Relaxed structures: Nb2O5

In Nb2O5, a fraction x of the Nb atoms was replaced by V. Every composition used one cell of 14 atoms with 4 of these sites, and the atoms and the lattice relaxed.

Nb2O5 (P-1), relaxed in r2SCAN (VASP):
{"group": "P-1", "cell": {"a": 3.823, "b": 3.976, "c": 6.728, "alpha": 89.31, "beta": 73.5, "gamma": 90.0}, "sites": [["Nb", "2i", 0.1463, 0.065, 0.7074], ["O", "1a", 0, 0, 0], ["O", "2i", 0.1488, 0.5124, 0.7026], ["O", "2i", 0.3152, 0.9961, 0.3695]]}

Nb2O5 (started in P-1), relaxed in PBEsol (Quantum ESPRESSO) (doubtful: it relaxed to a cell whose proportions differ from the given one's by over 8%):
{"group": "C2/m", "cell": {"a": 12.871, "b": 3.822, "c": 3.957, "beta": 90.65}, "sites": [["Nb", "4i", 0.1466, 0, 0.0618], ["O", "2a", 0, 0, 0], ["O", "4i", 0.1489, 0, 0.5134], ["O", "4i", 0.1848, 0.5, 0.0037]]}

Nb3VO10 (P1), relaxed in r2SCAN (VASP):
14
Lattice="0.0609 3.7635 -3.9789 0.0543 -3.763 -3.9785 -6.3085 1.8761 0.0004" pbc="T T T"
O -6.098 1.876 -7.926
O -1.798 -0.052 -6.044
O -4.311 1.856 -6.032
Nb -1.825 -0.026 -4.266
Nb -1.759 3.78 -4.245
O -2.295 -1.894 -3.953
O 0.054 0.005 -4.017
O -2.307 1.886 -4.036
O -3.956 3.814 -3.985
O -3.972 -0.051 -3.934
V -4.42 -1.894 -3.676
Nb -4.406 1.89 -3.633
O -1.796 0.037 -2.042
O -4.405 1.908 -1.888

Nb3VO10 (P1), relaxed in PBEsol (Quantum ESPRESSO) (doubtful: it relaxed to a cell whose proportions differ from the given one's by over 8%):
14
Lattice="0.059 3.762 -3.9604 0.053 -3.7615 -3.9601 -6.2927 1.8758 -0.002" pbc="T T T"
O -1.794 -0.054 -6.021
O -4.304 1.857 -6.003
Nb -1.827 -0.027 -4.236
Nb -1.764 3.78 -4.217
O 0.053 0.002 -3.997
O -2.301 1.885 -4.024
O -3.946 3.812 -3.968
O -6.145 -1.886 -3.935
O -2.294 -1.893 -3.931
O -3.964 -0.05 -3.918
V -4.41 -1.892 -3.664
Nb -4.39 1.889 -3.626
O -1.794 0.041 -2.039
O -4.389 1.907 -1.878

Nb3VO10 (P1), relaxed in HSE06 (VASP):
14
Lattice="0.0576 3.7542 -3.9896 0.0502 -3.7535 -3.989 -6.2662 1.8707 -0.0049" pbc="T T T"
O -6.061 1.868 -7.951
O -4.295 1.856 -6.083
O -1.782 -0.042 -6.048
Nb -1.817 -0.026 -4.29
Nb -1.762 3.771 -4.265
O -2.276 -1.888 -3.977
O 0.051 0.011 -4.022
O -2.296 1.879 -4.041
O -3.924 3.799 -3.99
O -3.945 -0.046 -3.95
V -4.401 -1.888 -3.687
Nb -4.379 1.883 -3.631
O -1.783 0.026 -2.03
O -4.385 1.898 -1.907

NbVO5 (P-1), relaxed in r2SCAN (VASP):
{"group": "P-1", "cell": {"a": 5.44, "b": 5.441, "c": 6.424, "alpha": 100.65, "beta": 101.82, "gamma": 94.4}, "sites": [["Nb", "2i", 0.1358, 0.2218, 0.711], ["O", "2i", 0.0823, 0.5604, 0.2863], ["O", "2i", 0.0994, 0.0973, 0.3681], ["O", "2i", 0.266, 0.2417, 0.0157], ["O", "2i", 0.4138, 0.4171, 0.6355], ["O", "2i", 0.4262, 0.9173, 0.6887], ["V", "2i", 0.3694, 0.2844, 0.2991]]}

NbVO5 (P-1), relaxed in PBEsol (Quantum ESPRESSO) (doubtful: it relaxed to a cell whose proportions differ from the given one's by over 8%):
{"group": "P-1", "cell": {"a": 5.425, "b": 5.425, "c": 6.41, "alpha": 100.68, "beta": 101.84, "gamma": 94.17}, "sites": [["Nb", "2i", 0.1363, 0.2208, 0.7096], ["O", "2i", 0.0832, 0.5598, 0.2873], ["O", "2i", 0.0994, 0.0973, 0.3679], ["O", "2i", 0.2657, 0.2423, 0.0153], ["O", "2i", 0.4139, 0.4171, 0.6354], ["O", "2i", 0.426, 0.9178, 0.6892], ["V", "2i", 0.3693, 0.285, 0.2988]]}

NbVO5 (P-1), relaxed in HSE06 (VASP):
{"group": "P-1", "cell": {"a": 5.488, "b": 5.489, "c": 6.361, "alpha": 101.67, "beta": 100.66, "gamma": 95.69}, "sites": [["Nb", "2i", 0.275, 0.3669, 0.2894], ["O", "2i", 0.0631, 0.5765, 0.2856], ["O", "2i", 0.0834, 0.086, 0.3644], ["O", "2i", 0.2573, 0.2354, 0.9834], ["O", "2i", 0.4048, 0.3986, 0.6312], ["O", "2i", 0.4116, 0.9306, 0.6915], ["V", "2i", 0.2181, 0.1276, 0.7004]]}

V2O5 (P-1), relaxed in r2SCAN (VASP):
{"group": "P-1", "cell": {"a": 3.552, "b": 4.301, "c": 6.029, "alpha": 90.27, "beta": 107.12, "gamma": 90.05}, "sites": [["O", "1a", 0, 0, 0], ["O", "2i", 0.1471, 0.478, 0.2928], ["O", "2i", 0.3183, 0.9976, 0.6368], ["V", "2i", 0.1488, 0.1083, 0.2967]]}

V2O5 (started in P-1), relaxed in PBEsol (Quantum ESPRESSO) (doubtful: it relaxed to a cell whose proportions differ from the given one's by over 8%):
{"group": "C2/m", "cell": {"a": 11.471, "b": 3.544, "c": 4.364, "beta": 90.21}, "sites": [["O", "2a", 0, 0, 0], ["O", "4i", 0.146, 0, 0.4721], ["O", "4i", 0.1816, 0.5, 0.0035], ["V", "4i", 0.1486, 0, 0.1094]]}

V2O5 (P-1), relaxed in HSE06 (VASP) (doubtful: it relaxed to a cell whose proportions differ from the given one's by over 8%):
{"group": "P-1", "cell": {"a": 3.555, "b": 4.751, "c": 5.908, "alpha": 88.93, "beta": 72.51, "gamma": 89.98}, "sites": [["O", "1a", 0, 0, 0], ["O", "2i", 0.1428, 0.5612, 0.7149], ["O", "2i", 0.3182, 0.01, 0.3635], ["V", "2i", 0.1483, 0.8899, 0.7035]]}
